Crystal record: SnW2O8 (P-3m1)

This crystal was modelled from ZrW2O8 (P-3m1) by replacing Zr by Sn.

We optimised the atoms and lattice with plane-wave HSE06+D3 in VASP, keeping the symmetry. For comparison we relaxed it with r2SCAN+D3(BJ) (VASP) and the machine-learned potential MACE-MPA-0+D3(BJ).

Computing times, on virtual CPUs of a shared Intel Xeon server
Method | k-points | One run
HSE06+D3 (VASP) | 3×3×3 | 6.7 min on 16 CPUs
r2SCAN+D3(BJ) (VASP) | 5×5×4 | 2.8 min on 1 CPU
r2SCAN+rVV10 (VASP) | 5×5×4 | 6.8 min on 1 CPU
r2SCAN0 (VASP) | 3×3×2 | 6.2 min on 8 CPUs
HSE06+BSE (VASP) | 5×5×4 | 19 min on 16 CPUs
MACE-MPA-0+D3(BJ) | n/a | under 1 s on 1 CPU
One run is the wall time to compute the 11-atom cell from scratch, at fixed geometry with those k-points, plus any analysis of its bands, orbitals and charges, which differs between methods. Semilocal runs correct the energies, forces and stresses of HSE06+D3 (VASP) for a coarse k-mesh, and a single run's time leaves them out. The time of a method with +BSE in its name includes its semilocal bands and screening, but not the run whose gap it borrows.

A machine-learned potential finds that this structure, once disturbed, distorts and gains at least 49 meV per atom. Spin-orbit coupling is left out of the properties listed below, though the crystal holds W. HSE06+D3 (VASP): In tests on layered crystals, this functional mostly had a layer's own lattice within 1%, but put the layers 2 to 3% too far apart. The HSE06+D3 k-mesh is coarse, which can put its gap about 0.05 eV off.

Property | HSE06+D3 | r2SCAN+D3(BJ) | MACE-MPA-0+D3(BJ)
Band gap (eV) | 5.77 | 4.60 | n/a
Formation energy (eV/atom) | n/a | −2.098 | n/a
Volume per atom (Å³) | 16.29 | 15.56 | 17.11
Harmonic-mean electron mass (m_e) | 2.015 | 1.747 | n/a
Harmonic-mean hole mass (m_e) | 2.55 | 2.99 | n/a

In HSE06+D3 the gap is indirect. Excitons were added by the Bethe-Salpeter equation (HSE06+BSE, in VASP), on r2SCAN bands moved rigidly to the gap of HSE06+D3. In tests, such excitons' binding energies lay 10 to 90% above those of published calculations. The ions are held still. In a polar crystal their screening weakens the real binding, at times severalfold if it is well under 1 eV. The equation's k-mesh and limited bands can put its refractive index 5% off, or 10% near the absorption edge. HSE06's gap is often 1 to 3 eV too narrow in a wide-gap crystal, and about 1 eV in a thin film, which puts the excitons too low by as much, and an index up to 15% too high. In HSE06+BSE, the lowest direct exciton's binding energy is 2.15 eV, the lowest bright exciton's energy is 3.77 eV and the mean refractive index at 589 nm is 1.83. The binding energy counts from the smallest direct gap, and that exciton is dark or weak.

At 0 K, MACE-MPA-0+D3(BJ) finds it unstable, with imaginary vibration at the zone centre (down to 34i cm⁻¹).

The crystal is trigonal (P-3m1). Its primitive cell in fractional coordinates:
a, b, c = 5.794, 5.794, 6.164 Å; α, β, γ = 90°, 90°, 120°
O 0.3333 0.6667 0.5629
O 0.6667 0.3333 0.4371
O 0.1649 0.8351 0.1887
O 0.8351 0.1649 0.8113
O 0.1649 0.3298 0.1887
O 0.8351 0.6702 0.8113
O 0.6702 0.8351 0.1887
O 0.3298 0.1649 0.8113
Sn 0 0 0
W 0.3333 0.6667 0.284
W 0.6667 0.3333 0.716